Tetragonal CrPt4Zn from first principles

This crystal was modelled from FePt4Zn (P4/mmm) by replacing Fe by Cr.

How was it computed?
Our DFT code relaxed the cell in PBEsol, with our DFT code's soft PAW datasets, plane waves to 420 eV, Gaussian smearing of 0.1 eV. A copy was also relaxed with the hybrid HSE06 (our DFT code) and the machine-learned potential PET-OMat-S.

Computing times, on virtual CPUs of a shared AMD EPYC server
Method | k-points | One run
PBEsol (our DFT code) | 15×15×4 | 87 s on 1 CPU
r2SCAN (GPAW) | 15×15×4 | not given
HSE06 (our DFT code) | 12×12×3 | 46 s on 8 CPUs
PET-OMat-S | n/a | under 1 s on 1 CPU
PBEsol+DMFT (w2dynamics) | 18×18×4 | not given
One run is the wall time to compute the 6-atom cell from scratch, at fixed geometry with those k-points, plus any analysis of its bands, orbitals and charges, which differs between methods. DMFT's k-points and times are for primitive cells, which can have fewer atoms, and one run covers its bands and all the iterations of its loop.

HSE06 tends to make a metal's bands too wide and its moments too large, so a GGA is often nearer to measurement. Bulk CrPt4Zn was computed with parallel spins. At its relaxed geometry under PBEsol, the lower of two antiparallel starts ends about 205 meV per magnetic atom lower, so the moment, gap and stability given are not the ground state's.

Where are the atoms?
{"space_group": "P4/mmm (No. 123)", "abc_angstrom": [2.725, 2.725, 11.319], "angles": [90, 90, 90], "sites": [["Cr", "1a", 0, 0, 0], ["Zn", "1d", 0.5, 0.5, 0.5], ["Pt", "2g", 0, 0, 0.3397], ["Pt", "2h", 0.5, 0.5, 0.1545]]}

What is known of its stability?
At 0 K, PBEsol finds no imaginary vibration at the zone centre, though PET-OMat-S finds it unstable, with imaginary vibration in a supercell of 24 atoms (down to 82i cm⁻¹).

What does the calculation predict?
Formation energy (eV/atom): PBEsol gives −0.308, PET-OMat-S gives −0.313
Spin moment per atom (μB): PBEsol gives 0.06, HSE06 gives 0.54
Volume per atom (Å³): PBEsol gives 14.01, PET-OMat-S gives 14.58
Bulk modulus (GPa): PBEsol gives 257, PET-OMat-S gives 198

It has no band gap in PBEsol, and the states at the Fermi level are mainly Pt d and Cr d. It has none in HSE06 either. Dynamical mean-field theory (PBEsol+DMFT in w2dynamics; U = 4.5 eV and J = 0.7 eV on Cr d) describes the paramagnet at 600 K. Such results depend on U and J. The paramagnet is a metal whose quasiparticles are damped, so its mass enhancement is rough. It has a mass enhancement of 2.0 and unscreened d moments of up to 1.4 μB.